Relaxed structures: SnSSe

In SnSSe, every Sn atom was replaced by Ti, Ge or Zr. Each began in the structure of SnSSe, and the atoms and the lattice relaxed within its symmetry.

TiSSe (P3m1), relaxed in PBE+D3(BJ) (GPAW):
{"group": "P3m1", "cell": {"a": 3.415, "c": 11.665}, "sites": [["S", "1a", 0, 0, 0.2541], ["S", "1b", "1/3", "2/3", 0.496], ["Se", "1b", "1/3", "2/3", 0.0115], ["Se", "1c", "2/3", "1/3", 0.7392], ["Ti", "1a", 0, 0, 0.8748], ["Ti", "1c", "2/3", "1/3", 0.3745]]}

ZrSSe (P3m1), relaxed in PBE+D3(BJ) (GPAW):
{"group": "P3m1", "cell": {"a": 3.683, "c": 11.9}, "sites": [["S", "1a", 0, 0, 0.2549], ["S", "1b", "1/3", "2/3", 0.4959], ["Se", "1b", "1/3", "2/3", 0.0107], ["Se", "1c", "2/3", "1/3", 0.7388], ["Zr", "1a", 0, 0, 0.8745], ["Zr", "1c", "2/3", "1/3", 0.3753]]}

TiSSe (P3m1), held on the lattice of SnSSe, relaxed in PBE+D3(BJ) (GPAW):
{"group": "P3m1", "cell": {"a": 3.747, "c": 11.835}, "sites": [["S", "1a", 0, 0, 0.2682], ["S", "1b", "1/3", "2/3", 0.4826], ["Se", "1b", "1/3", "2/3", 0.9977], ["Se", "1c", "2/3", "1/3", 0.7517], ["Ti", "1a", 0, 0, 0.8745], ["Ti", "1c", "2/3", "1/3", 0.3753]]}
